Relaxed structures from a DFT study of Be on B's site in BN (P63/mmc)

They can include metastable forms and reference structures, such as a clean host or a free molecule. Learned potentials proposed many of the starting structures, and made any amorphous part.

A periodic cell (B47BeN48, charge -1), relaxed in r2SCAN+rVV10 with forces of up to 0.14 eV/Å left:
96
Lattice="3.7508 -6.4965 6.5286 -7.5016 0 6.5286 -5.001 -8.662 0" pbc="T T T"
B -3.727 -9.391 1.633
N -6.339 -7.985 1.624
N -3.664 -7.99 1.633
Be -5.001 -7.218 1.627
B -2.481 -7.236 1.633
N -2.499 -5.774 1.633
N -5.007 -5.676 1.627
B -1.258 -5.056 1.633
B -3.762 -5.032 1.631
N -3.749 -3.586 1.633
N -1.253 -3.611 1.634
B -2.505 -2.883 1.633
B -0.005 -2.879 1.633
N -2.521 -1.455 1.633
N -0.001 -1.446 1.632
B -1.274 -0.723 1.632
B -3.75 -12.271 4.901
N -5.001 -11.549 4.893
N -2.5 -11.549 4.898
B -7.501 -10.105 4.889
B -5.001 -10.105 4.886
B -2.501 -10.106 4.894
N -8.752 -9.383 4.895
N -6.251 -9.384 4.887
N -3.751 -9.384 4.888
N -1.25 -9.383 4.895
B -8.752 -7.939 4.894
B -6.251 -7.94 4.874
B -3.751 -7.94 4.874
B -1.251 -7.94 4.892
N -7.501 -7.218 4.889
N -5.001 -7.218 4.878
N -2.5 -7.218 4.889
N 0 -7.218 4.897
B -7.501 -5.775 4.888
B -5.001 -5.775 4.875
B -2.501 -5.775 4.886
B 0.001 -5.774 4.899
N -6.251 -5.052 4.89
N -3.75 -5.052 4.889
N -1.25 -5.052 4.894
N 1.251 -5.052 4.901
B -6.251 -3.61 4.893
B -3.751 -3.61 4.89
B -1.25 -3.609 4.892
N -5.001 -2.887 4.895
N -2.5 -2.887 4.892
B -5.001 -1.443 4.899
B -3.77 -13.728 8.16
N -6.256 -12.27 8.162
N -3.758 -12.266 8.16
B -7.5 -11.553 8.162
B -4.996 -11.552 8.162
B -2.497 -11.523 8.159
N -9.982 -10.133 8.163
N -7.492 -10.112 8.162
N -5.002 -10.103 8.162
N -2.517 -10.074 8.161
B -8.743 -9.392 8.163
B -6.247 -9.386 8.162
B -3.758 -9.37 8.161
B -1.255 -9.375 8.161
N -8.719 -7.949 8.163
N -6.242 -7.941 8.162
N -3.759 -7.928 8.162
N -1.263 -7.933 8.162
B -7.489 -7.22 8.162
B -5.003 -7.212 8.161
B -2.507 -7.215 8.162
B -0.011 -7.216 8.161
N -7.5 -5.776 8.162
N -5.009 -5.771 8.161
N -2.514 -5.774 8.162
N -0.035 -5.774 8.16
B -3.757 -5.056 8.162
B -1.266 -5.052 8.162
B -6.258 -5.048 8.162
N -6.253 -3.61 8.162
N -3.748 -3.619 8.162
B -4.995 -2.899 8.162
B -7.502 -14.436 11.444
N -8.751 -13.715 11.44
N -6.251 -13.714 11.43
B -8.752 -12.271 11.442
B -6.252 -12.271 11.431
N -7.501 -11.549 11.429
N -5.001 -11.549 11.425
B -7.502 -10.106 11.429
B -5.001 -10.106 11.428
N -6.251 -9.383 11.427
N -3.751 -9.384 11.427
B -6.251 -7.94 11.431
B -3.751 -7.94 11.434
N -5 -7.218 11.432
N -2.5 -7.218 11.431
B -5.001 -5.774 11.444

A periodic cell (B47BeN48, charge +1), relaxed in r2SCAN+rVV10 with forces of up to 0.15 eV/Å left:
96
Lattice="3.7508 -6.4965 6.5286 -7.5016 0 6.5286 -5.001 -8.662 0" pbc="T T T"
B -1.253 -5.052 1.627
N -3.747 -3.588 1.599
N -1.248 -3.605 1.609
B -2.5 -2.884 1.595
B 0.003 -2.879 1.627
N -2.516 -1.453 1.602
B -3.721 -9.391 1.708
B -2.47 -7.227 1.707
N -2.495 -5.77 1.679
B -3.75 -5.027 1.681
N 0 -1.44 1.684
B -1.275 -0.725 1.699
N -6.339 -7.981 1.809
N -3.659 -7.986 1.811
N -5.005 -5.673 1.773
Be -4.997 -7.214 1.917
B -3.751 -12.267 4.896
N -5.001 -11.545 4.903
N -2.501 -11.545 4.896
B -7.502 -10.101 4.917
B -5.002 -10.101 4.905
B -2.503 -10.102 4.887
N -8.752 -9.38 4.921
N -6.252 -9.38 4.92
N -3.751 -9.381 4.892
N -1.251 -9.38 4.872
B -8.752 -7.936 4.922
B -6.255 -7.938 4.895
B -3.751 -7.938 4.863
B -1.25 -7.935 4.863
N -7.503 -7.214 4.915
N -5.002 -7.214 4.865
N -2.5 -7.214 4.86
N 0 -7.213 4.864
B -7.504 -5.772 4.901
B -5.003 -5.77 4.865
B -2.5 -5.77 4.863
B 0.001 -5.77 4.875
N -6.253 -5.049 4.889
N -3.75 -5.048 4.869
N -1.249 -5.048 4.878
N 1.251 -5.048 4.884
B -6.253 -3.605 4.891
B -3.751 -3.605 4.887
B -1.25 -3.605 4.895
N -5.002 -2.883 4.893
N -2.501 -2.883 4.903
B -5.002 -1.439 4.909
N -6.256 -12.269 8.138
B -7.501 -11.548 8.13
N -7.495 -10.107 8.134
N -5.002 -10.102 8.138
N -2.515 -10.075 8.139
B -6.247 -9.38 8.126
B -3.761 -9.366 8.125
B -1.253 -9.373 8.121
N -6.243 -7.938 8.114
N -3.756 -7.928 8.104
N -1.257 -7.932 8.101
B -7.486 -7.215 8.132
B -5.002 -7.21 8.106
B -2.507 -7.209 8.101
B -0.006 -7.213 8.125
N -7.499 -5.772 8.136
N -5.007 -5.77 8.107
N -2.514 -5.772 8.105
N -0.031 -5.771 8.145
B -3.758 -5.051 8.11
B -6.254 -5.047 8.123
B -1.268 -5.048 8.125
N -6.251 -3.607 8.136
N -3.747 -3.615 8.123
B -4.992 -2.897 8.136
B -3.777 -13.722 8.236
N -3.756 -12.264 8.216
B -5 -11.548 8.161
B -2.503 -11.515 8.215
N -9.985 -10.128 8.159
B -8.742 -9.388 8.151
N -8.721 -7.943 8.16
B -7.503 -14.433 11.443
N -8.752 -13.711 11.432
N -6.252 -13.711 11.447
B -8.754 -12.268 11.432
B -6.252 -12.267 11.438
N -7.502 -11.545 11.426
N -5.002 -11.545 11.431
B -7.502 -10.102 11.411
B -5.002 -10.102 11.419
N -6.252 -9.379 11.405
N -3.752 -9.38 11.421
B -6.251 -7.935 11.403
B -3.752 -7.936 11.423
N -5.001 -7.214 11.412
N -2.501 -7.214 11.433
B -5.002 -5.77 11.422

A periodic cell (B47BeN48, charge +1, net moment 2 μB), relaxed in r2SCAN+rVV10 with forces of up to 0.19 eV/Å left:
96
Lattice="3.7508 -6.4965 6.5286 -7.5016 0 6.5286 -5.001 -8.662 0" pbc="T T T"
B -1.248 -5.051 1.625
N -3.746 -3.586 1.602
N -1.248 -3.607 1.614
B -2.5 -2.884 1.603
B 0.003 -2.882 1.63
N -2.513 -1.453 1.61
B -3.722 -9.402 1.7
B -2.467 -7.231 1.694
N -2.498 -5.772 1.667
B -3.756 -5.024 1.677
N 0.003 -1.443 1.675
B -1.272 -0.728 1.685
N -6.335 -7.981 1.779
N -3.661 -7.988 1.792
N -5.006 -5.67 1.776
Be -5.002 -7.211 1.906
N -5.002 -7.214 4.843
B -3.751 -12.267 4.914
N -5.001 -11.545 4.908
N -2.501 -11.545 4.913
B -7.501 -10.101 4.893
B -5.001 -10.101 4.898
B -2.501 -10.102 4.902
N -8.752 -9.38 4.89
N -6.252 -9.38 4.892
N -3.751 -9.38 4.894
N -1.251 -9.379 4.893
B -8.753 -7.935 4.889
B -6.253 -7.937 4.861
B -3.75 -7.938 4.864
B -1.25 -7.936 4.887
N -7.503 -7.213 4.874
N -2.5 -7.214 4.88
N 0 -7.213 4.892
B -7.504 -5.769 4.873
B -5.003 -5.769 4.853
B -2.501 -5.771 4.879
B 0 -5.77 4.899
N -6.253 -5.048 4.869
N -3.751 -5.048 4.875
N -1.25 -5.048 4.892
N 1.25 -5.048 4.911
B -6.254 -3.605 4.878
B -3.752 -3.605 4.883
B -1.25 -3.605 4.899
N -5.002 -2.884 4.881
N -2.501 -2.883 4.895
B -5.002 -1.44 4.892
N -6.254 -12.267 8.139
B -7.5 -11.55 8.134
N -7.496 -10.107 8.137
N -5.003 -10.099 8.133
N -2.515 -10.072 8.14
B -6.249 -9.38 8.127
B -3.763 -9.364 8.124
B -1.255 -9.37 8.128
N -6.241 -7.938 8.12
N -3.757 -7.925 8.11
N -1.257 -7.93 8.116
B -7.484 -7.217 8.134
B -5.001 -7.207 8.115
B -2.508 -7.209 8.114
B -0.01 -7.212 8.135
N -7.5 -5.773 8.137
N -5.006 -5.768 8.119
N -2.512 -5.771 8.119
N -0.031 -5.77 8.149
B -3.755 -5.052 8.122
B -6.252 -5.049 8.131
B -1.269 -5.046 8.133
N -6.25 -3.609 8.145
N -3.746 -3.615 8.131
B -4.991 -2.9 8.146
B -3.781 -13.718 8.217
N -3.757 -12.262 8.197
B -5.002 -11.546 8.152
B -2.508 -11.513 8.211
N -9.983 -10.128 8.167
B -8.74 -9.387 8.155
N -8.72 -7.943 8.158
B -7.502 -14.432 11.441
N -8.752 -13.711 11.448
N -6.252 -13.711 11.43
B -8.752 -12.268 11.446
B -6.252 -12.267 11.427
N -7.502 -11.545 11.431
N -5.002 -11.544 11.414
B -7.502 -10.101 11.424
B -5.002 -10.101 11.415
N -6.252 -9.379 11.417
N -3.752 -9.379 11.414
B -6.251 -7.936 11.424
B -3.752 -7.936 11.426
N -5.001 -7.214 11.43
N -2.5 -7.215 11.428
B -5 -5.771 11.445

A periodic cell (B47BeN48, net moment 1 μB), relaxed in r2SCAN+rVV10 with forces of up to 0.12 eV/Å left:
96
Lattice="3.7508 -6.4965 6.5286 -7.5016 0 6.5286 -5.001 -8.662 0" pbc="T T T"
B -3.718 -9.398 1.632
N -6.336 -7.987 1.624
N -3.661 -7.994 1.63
Be -4.995 -7.222 1.623
B -2.471 -7.237 1.631
N -2.493 -5.777 1.631
N -5.001 -5.68 1.625
B -1.252 -5.059 1.632
B -3.749 -5.033 1.629
N -3.744 -3.591 1.632
N -1.248 -3.612 1.633
B -2.499 -2.888 1.634
B 0.002 -2.885 1.633
N -2.516 -1.459 1.634
N 0.003 -1.447 1.632
B -1.272 -0.731 1.631
B -3.751 -12.271 4.901
N -5.001 -11.548 4.894
N -2.501 -11.549 4.901
B -7.501 -10.105 4.896
B -5.001 -10.104 4.887
B -2.502 -10.106 4.89
N -8.752 -9.383 4.904
N -6.251 -9.383 4.892
N -3.751 -9.383 4.883
N -1.25 -9.383 4.889
B -8.751 -7.939 4.903
B -6.252 -7.94 4.876
B -3.751 -7.94 4.865
B -1.25 -7.939 4.883
N -7.501 -7.218 4.892
N -5.001 -7.218 4.868
N -2.5 -7.218 4.877
N 0.001 -7.218 4.889
B -7.502 -5.775 4.888
B -5.001 -5.775 4.868
B -2.5 -5.774 4.877
B 0.001 -5.774 4.893
N -6.251 -5.052 4.884
N -3.75 -5.052 4.879
N -1.249 -5.052 4.89
N 1.251 -5.052 4.899
B -6.252 -3.609 4.89
B -3.75 -3.609 4.888
B -1.25 -3.608 4.893
N -5.001 -2.887 4.893
N -2.5 -2.887 4.895
B -5.001 -1.443 4.903
B -3.773 -13.729 8.16
N -6.252 -12.274 8.165
N -3.754 -12.27 8.16
B -7.496 -11.554 8.165
B -4.995 -11.553 8.163
B -2.499 -11.522 8.158
N -9.978 -10.137 8.163
N -7.491 -10.113 8.163
N -4.999 -10.106 8.162
N -2.513 -10.078 8.16
B -8.739 -9.394 8.163
B -6.245 -9.387 8.161
B -3.757 -9.371 8.16
B -1.251 -9.378 8.161
N -8.715 -7.949 8.162
N -6.239 -7.944 8.16
N -3.755 -7.932 8.161
N -1.257 -7.937 8.163
B -7.483 -7.221 8.16
B -5 -7.214 8.16
B -2.505 -7.216 8.163
B -0.005 -7.22 8.163
N -7.497 -5.777 8.161
N -5.005 -5.774 8.161
N -2.511 -5.777 8.166
N -0.031 -5.777 8.163
B -6.253 -5.052 8.162
B -3.755 -5.058 8.164
B -1.265 -5.054 8.165
N -6.249 -3.613 8.162
N -3.743 -3.621 8.165
B -4.989 -2.904 8.164
N -8.752 -13.714 11.449
N -6.251 -13.714 11.439
B -8.753 -12.271 11.447
B -6.251 -12.271 11.438
N -7.501 -11.549 11.435
N -5.001 -11.549 11.426
B -7.501 -10.105 11.426
B -5.001 -10.105 11.425
N -6.251 -9.383 11.423
N -3.75 -9.384 11.425
B -6.251 -7.939 11.425
B -3.751 -7.94 11.433
N -5 -7.218 11.43
N -2.5 -7.218 11.435
B -5.002 -5.774 11.444
B -7.502 -14.437 11.452

A periodic cell (B99BeN100, charge -1), relaxed in r2SCAN+rVV10 with forces of up to 0.16 eV/Å left:
200
Lattice="12.5026 0 0 6.2513 10.8276 0 0 0 13.0573" pbc="T T T"
N 1.333 0.673 1.631
N 3.776 0.715 1.631
N 6.25 0.722 1.63
N 8.72 0.718 1.629
N 11.165 0.675 1.625
B 2.513 1.428 1.631
B 5.005 1.441 1.631
B 7.491 1.445 1.63
B 9.984 1.429 1.629
Be 12.5 1.444 1.627
N 2.504 2.892 1.63
N 5.001 2.887 1.631
N 7.493 2.891 1.63
N 9.991 2.893 1.628
N 12.5 2.986 1.627
B 3.744 3.607 1.631
B 6.246 3.612 1.631
B 8.751 3.609 1.629
B 11.256 3.631 1.628
B 13.743 3.632 1.629
N 3.748 5.056 1.63
N 6.245 5.056 1.63
N 8.745 5.058 1.63
N 11.24 5.081 1.629
N 13.758 5.082 1.63
B 4.995 5.778 1.63
B 7.496 5.776 1.63
B 9.996 5.782 1.63
B 12.499 5.785 1.63
B 15.002 5.784 1.63
N 4.997 7.219 1.63
N 7.502 7.216 1.63
N 10 7.219 1.63
N 12.499 7.228 1.629
N 14.996 7.222 1.63
B 6.25 7.947 1.63
B 8.754 7.937 1.63
B 11.249 7.939 1.63
B 13.748 7.943 1.63
B 16.244 7.935 1.63
N 6.247 9.378 1.63
N 8.77 9.365 1.631
N 11.26 9.378 1.63
N 13.743 9.382 1.63
N 16.23 9.363 1.63
B 7.521 10.101 1.631
B 10.011 10.1 1.631
B 12.5 10.107 1.63
B 14.992 10.103 1.63
B 17.477 10.103 1.629
B 1.249 0.722 4.873
B 3.749 0.722 4.889
B 6.251 0.722 4.893
B 8.753 0.723 4.889
B 11.252 0.722 4.873
N 2.5 1.444 4.889
N 5.001 1.444 4.896
N 7.501 1.444 4.896
N 10.001 1.444 4.889
N 12.502 1.443 4.879
B 2.499 2.887 4.886
B 5 2.887 4.893
B 7.501 2.888 4.893
B 10.002 2.887 4.885
B 12.502 2.886 4.873
N 3.751 3.609 4.895
N 6.251 3.609 4.897
N 8.751 3.609 4.895
N 11.251 3.609 4.888
N 13.753 3.609 4.888
B 3.751 5.052 4.892
B 6.251 5.053 4.894
B 8.751 5.052 4.892
B 11.252 5.051 4.888
B 13.753 5.051 4.888
N 5.001 5.774 4.897
N 7.501 5.774 4.897
N 10.001 5.774 4.895
N 12.502 5.774 4.893
N 15.003 5.774 4.895
B 5.001 7.218 4.892
B 7.501 7.218 4.892
B 10.001 7.218 4.892
B 12.502 7.218 4.892
B 15.003 7.218 4.892
N 6.251 7.939 4.895
N 8.751 7.94 4.895
N 11.252 7.94 4.895
N 13.753 7.94 4.895
N 16.253 7.94 4.895
B 6.251 9.384 4.886
B 8.75 9.384 4.889
B 11.251 9.384 4.892
B 13.753 9.384 4.893
B 16.254 9.384 4.889
N 7.501 10.105 4.889
N 10.001 10.105 4.893
N 12.502 10.106 4.896
N 15.003 10.106 4.893
N 17.503 10.105 4.889
N 1.25 0.722 8.158
N 3.751 0.722 8.158
N 6.251 0.722 8.158
N 8.752 0.722 8.158
N 11.252 0.722 8.158
B 2.5 1.444 8.158
B 5.001 1.443 8.158
B 7.501 1.443 8.158
B 10.002 1.444 8.158
B 12.502 1.444 8.158
N 2.501 2.887 8.158
N 5.001 2.887 8.159
N 7.502 2.887 8.158
N 10.002 2.887 8.158
N 12.502 2.887 8.157
B 3.75 3.609 8.158
B 6.251 3.609 8.159
B 8.752 3.609 8.158
B 11.252 3.609 8.158
B 13.752 3.609 8.158
N 3.751 5.053 8.158
N 6.251 5.053 8.159
N 8.752 5.053 8.158
N 11.252 5.053 8.157
N 13.753 5.053 8.157
B 5.001 5.775 8.158
B 7.501 5.775 8.158
B 10.002 5.774 8.158
B 12.502 5.774 8.157
B 15.003 5.774 8.158
N 5.001 7.218 8.158
N 7.502 7.218 8.158
N 10.002 7.218 8.157
N 12.502 7.218 8.157
N 15.003 7.218 8.157
B 6.251 7.94 8.158
B 8.752 7.94 8.158
B 11.252 7.94 8.157
B 13.753 7.94 8.157
B 16.253 7.94 8.158
N 6.251 9.384 8.158
N 8.752 9.384 8.158
N 11.252 9.384 8.157
N 13.753 9.384 8.157
N 16.253 9.384 8.158
B 7.501 10.106 8.158
B 10.002 10.106 8.158
B 12.502 10.106 8.158
B 15.003 10.106 8.158
B 17.504 10.106 8.158
B 1.249 0.722 11.449
B 3.749 0.723 11.434
B 6.251 0.723 11.43
B 8.753 0.723 11.434
B 11.253 0.722 11.449
N 2.5 1.444 11.434
N 5.001 1.444 11.428
N 7.501 1.444 11.428
N 10.002 1.444 11.433
N 12.502 1.444 11.443
B 2.5 2.887 11.437
B 5 2.888 11.431
B 7.502 2.888 11.431
B 10.002 2.887 11.437
B 12.502 2.887 11.448
N 3.751 3.609 11.429
N 6.251 3.609 11.427
N 8.751 3.609 11.428
N 11.252 3.609 11.433
N 13.753 3.609 11.433
B 3.751 5.052 11.431
B 6.251 5.053 11.429
B 8.751 5.053 11.431
B 11.252 5.051 11.433
B 13.753 5.051 11.433
N 5.001 5.774 11.426
N 7.501 5.774 11.427
N 10.001 5.774 11.427
N 12.502 5.774 11.429
N 15.003 5.774 11.428
B 5.001 7.218 11.431
B 7.501 7.218 11.431
B 10.001 7.218 11.43
B 12.502 7.218 11.429
B 15.004 7.218 11.43
N 6.251 7.939 11.429
N 8.751 7.94 11.427
N 11.252 7.94 11.427
N 13.753 7.94 11.427
N 16.253 7.94 11.427
B 6.251 9.385 11.437
B 8.75 9.385 11.434
B 11.252 9.384 11.43
B 13.753 9.384 11.43
B 16.255 9.385 11.433
N 7.501 10.105 11.433
N 10.002 10.106 11.429
N 12.502 10.106 11.427
N 15.003 10.106 11.429
N 17.503 10.105 11.433

A periodic cell (B47BeN48, charge -1), relaxed in HSE06:
96
Lattice="3.7508 -6.4965 6.5286 -7.5016 0 6.5286 -5.001 -8.662 0" pbc="T T T"
B -3.727 -9.391 1.633
N -6.339 -7.985 1.624
N -3.664 -7.99 1.633
Be -5.001 -7.218 1.627
B -2.481 -7.236 1.633
N -2.499 -5.774 1.633
N -5.007 -5.676 1.627
B -1.258 -5.056 1.633
B -3.762 -5.032 1.631
N -3.749 -3.586 1.633
N -1.253 -3.611 1.634
B -2.505 -2.883 1.633
B -0.005 -2.879 1.633
N -2.521 -1.455 1.633
N -0.001 -1.446 1.632
B -1.274 -0.723 1.632
B -3.75 -12.271 4.901
N -5.001 -11.549 4.893
N -2.5 -11.549 4.898
B -7.501 -10.105 4.889
B -5.001 -10.105 4.886
B -2.501 -10.106 4.894
N -8.752 -9.383 4.895
N -6.251 -9.384 4.887
N -3.751 -9.384 4.888
N -1.25 -9.383 4.895
B -8.752 -7.939 4.894
B -6.251 -7.94 4.874
B -3.751 -7.94 4.874
B -1.251 -7.94 4.892
N -7.501 -7.218 4.889
N -5.001 -7.218 4.878
N -2.5 -7.218 4.889
N 0 -7.218 4.897
B -7.501 -5.775 4.888
B -5.001 -5.775 4.875
B -2.501 -5.775 4.886
B 0.001 -5.774 4.899
N -6.251 -5.052 4.89
N -3.75 -5.052 4.889
N -1.25 -5.052 4.894
N 1.251 -5.052 4.901
B -6.251 -3.61 4.893
B -3.751 -3.61 4.89
B -1.25 -3.609 4.892
N -5.001 -2.887 4.895
N -2.5 -2.887 4.892
B -5.001 -1.443 4.899
B -3.77 -13.728 8.16
N -6.256 -12.27 8.162
N -3.758 -12.266 8.16
B -7.5 -11.553 8.162
B -4.996 -11.552 8.162
B -2.497 -11.523 8.159
N -9.982 -10.133 8.163
N -7.492 -10.112 8.162
N -5.002 -10.103 8.162
N -2.517 -10.074 8.161
B -8.743 -9.392 8.163
B -6.247 -9.386 8.162
B -3.758 -9.37 8.161
B -1.255 -9.375 8.161
N -8.719 -7.949 8.163
N -6.242 -7.941 8.162
N -3.759 -7.928 8.162
N -1.263 -7.933 8.162
B -7.489 -7.22 8.162
B -5.003 -7.212 8.161
B -2.507 -7.215 8.162
B -0.011 -7.216 8.161
N -7.5 -5.776 8.162
N -5.009 -5.771 8.161
N -2.514 -5.774 8.162
N -0.035 -5.774 8.16
B -3.757 -5.056 8.162
B -1.266 -5.052 8.162
B -6.258 -5.048 8.162
N -6.253 -3.61 8.162
N -3.748 -3.619 8.162
B -4.995 -2.899 8.162
B -7.502 -14.436 11.444
N -8.751 -13.715 11.44
N -6.251 -13.714 11.43
B -8.752 -12.271 11.442
B -6.252 -12.271 11.431
N -7.501 -11.549 11.429
N -5.001 -11.549 11.425
B -7.502 -10.106 11.429
B -5.001 -10.106 11.428
N -6.251 -9.383 11.427
N -3.751 -9.384 11.427
B -6.251 -7.94 11.431
B -3.751 -7.94 11.434
N -5 -7.218 11.432
N -2.5 -7.218 11.431
B -5.001 -5.774 11.444

A periodic cell (B47BeN48, charge +1, net moment 2 μB), relaxed in HSE06:
96
Lattice="3.7508 -6.4965 6.5286 -7.5016 0 6.5286 -5.001 -8.662 0" pbc="T T T"
B -1.241 -5.05 1.623
N -3.744 -3.589 1.611
N -1.249 -3.606 1.616
B -2.5 -2.887 1.61
B 0.005 -2.891 1.626
N -2.51 -1.454 1.614
B -3.72 -9.428 1.676
N -6.34 -7.979 1.745
B -2.445 -7.217 1.673
N -2.495 -5.772 1.654
N -5.009 -5.668 1.748
B -3.751 -5.017 1.664
N 0.001 -1.444 1.656
B -1.278 -0.74 1.662
N -3.661 -7.989 1.76
Be -5.014 -7.198 1.903
N -5.001 -7.214 4.843
B -3.751 -12.268 4.912
N -5.001 -11.545 4.903
N -2.501 -11.546 4.913
B -7.502 -10.103 4.891
B -5.001 -10.102 4.894
B -2.501 -10.103 4.901
N -8.752 -9.38 4.891
N -6.251 -9.381 4.885
N -3.75 -9.38 4.887
N -1.251 -9.38 4.896
B -8.752 -7.936 4.888
B -6.254 -7.938 4.867
B -3.75 -7.938 4.872
B -1.249 -7.936 4.89
N -7.502 -7.214 4.873
N -2.5 -7.214 4.876
N 0 -7.213 4.897
B -7.504 -5.77 4.873
B -5.002 -5.769 4.857
B -2.5 -5.77 4.88
B 0 -5.769 4.901
N -6.252 -5.049 4.868
N -3.75 -5.048 4.871
N -1.251 -5.048 4.894
N 1.25 -5.049 4.911
B -6.254 -3.605 4.878
B -3.751 -3.604 4.882
B -1.25 -3.605 4.898
N -5.002 -2.884 4.88
N -2.5 -2.884 4.893
B -5.002 -1.44 4.89
N -6.258 -12.267 8.146
B -7.502 -11.548 8.143
N -7.503 -10.103 8.143
N -5.005 -10.094 8.14
N -2.514 -10.074 8.146
B -6.251 -9.379 8.138
B -3.765 -9.363 8.136
B -1.254 -9.371 8.139
N -6.238 -7.938 8.132
N -3.754 -7.927 8.126
N -1.252 -7.933 8.13
B -7.474 -7.216 8.143
B -4.998 -7.21 8.13
B -2.507 -7.21 8.13
B -0.01 -7.212 8.142
N -7.498 -5.774 8.142
N -5.003 -5.77 8.132
N -2.511 -5.775 8.135
B -6.247 -5.053 8.139
B -3.753 -5.054 8.136
B -1.274 -5.044 8.143
N -6.248 -3.61 8.148
N -3.746 -3.617 8.143
B -3.799 -13.706 8.196
N -3.765 -12.259 8.183
B -5.009 -11.538 8.154
B -2.521 -11.507 8.197
N -9.985 -10.13 8.164
B -8.737 -9.386 8.157
N -8.719 -7.938 8.159
N -0.033 -5.769 8.152
B -4.988 -2.907 8.151
B -7.503 -14.432 11.436
N -8.752 -13.711 11.447
N -6.252 -13.711 11.431
B -8.752 -12.268 11.446
B -6.252 -12.266 11.427
N -7.502 -11.545 11.435
N -5.002 -11.545 11.415
B -7.501 -10.102 11.428
B -5.002 -10.102 11.416
N -6.251 -9.379 11.421
N -3.752 -9.379 11.416
B -6.251 -7.936 11.426
B -3.753 -7.936 11.425
N -5.002 -7.214 11.433
N -2.501 -7.214 11.429
B -5.002 -5.771 11.443

A periodic cell (B47BeN48, net moment 1 μB), relaxed in HSE06:
96
Lattice="3.7508 -6.4965 6.5286 -7.5016 0 6.5286 -5.001 -8.662 0" pbc="T T T"
B -3.714 -9.394 1.632
N -6.339 -7.987 1.626
N -3.658 -7.993 1.629
Be -4.991 -7.227 1.624
B -2.471 -7.241 1.631
N -2.492 -5.776 1.631
N -5.002 -5.677 1.627
B -1.249 -5.059 1.632
B -3.742 -5.03 1.63
N -3.746 -3.591 1.632
N -1.248 -3.609 1.632
B -2.501 -2.887 1.633
B 0.007 -2.887 1.633
N -2.516 -1.46 1.634
N 0.002 -1.446 1.632
B -1.273 -0.733 1.629
B -3.751 -12.271 4.899
N -5.001 -11.549 4.895
N -2.5 -11.549 4.904
B -7.501 -10.105 4.898
B -5.001 -10.105 4.89
B -2.502 -10.105 4.889
N -8.751 -9.383 4.902
N -6.251 -9.383 4.893
N -3.751 -9.384 4.885
N -1.25 -9.384 4.891
B -8.751 -7.939 4.904
B -6.252 -7.94 4.882
B -3.751 -7.941 4.869
B -1.25 -7.939 4.883
N -7.501 -7.217 4.891
N -5.001 -7.218 4.868
N -2.5 -7.218 4.879
N 0 -7.218 4.891
B -7.502 -5.775 4.89
B -5.001 -5.775 4.876
B -2.501 -5.774 4.88
B 0.001 -5.774 4.892
N -6.251 -5.052 4.881
N -3.75 -5.052 4.879
N -1.25 -5.052 4.891
N 1.25 -5.052 4.901
B -6.252 -3.609 4.891
B -3.75 -3.609 4.89
B -1.25 -3.608 4.895
N -5.001 -2.887 4.891
N -2.5 -2.886 4.895
B -5.001 -1.442 4.904
B -3.781 -13.729 8.158
N -6.252 -12.276 8.164
N -3.755 -12.27 8.161
B -7.497 -11.556 8.164
B -4.998 -11.553 8.162
B -2.508 -11.518 8.159
N -9.976 -10.133 8.163
N -7.488 -10.116 8.163
N -4.998 -10.107 8.161
N -2.513 -10.079 8.16
B -8.735 -9.394 8.163
B -6.245 -9.386 8.161
B -3.759 -9.371 8.16
B -1.252 -9.376 8.161
N -8.715 -7.949 8.161
N -6.237 -7.944 8.159
N -3.755 -7.933 8.16
N -1.258 -7.938 8.162
B -7.482 -7.222 8.161
B -4.999 -7.214 8.16
B -2.508 -7.215 8.162
B -0.007 -7.224 8.162
N -7.496 -5.778 8.16
N -5.003 -5.775 8.161
N -2.511 -5.778 8.164
N -0.032 -5.781 8.163
B -6.252 -5.054 8.161
B -3.754 -5.057 8.163
B -1.267 -5.054 8.165
N -6.246 -3.615 8.162
N -3.745 -3.62 8.165
B -4.989 -2.9 8.163
B -7.502 -14.437 11.448
N -8.752 -13.715 11.45
N -6.251 -13.714 11.438
B -8.752 -12.271 11.439
B -6.251 -12.27 11.436
N -7.501 -11.549 11.437
N -5.001 -11.548 11.426
B -7.501 -10.105 11.425
B -5.001 -10.105 11.424
N -6.251 -9.383 11.423
N -3.751 -9.383 11.424
B -6.251 -7.939 11.423
B -3.751 -7.939 11.43
N -5.001 -7.218 11.429
N -2.5 -7.218 11.433
B -5.002 -5.774 11.439
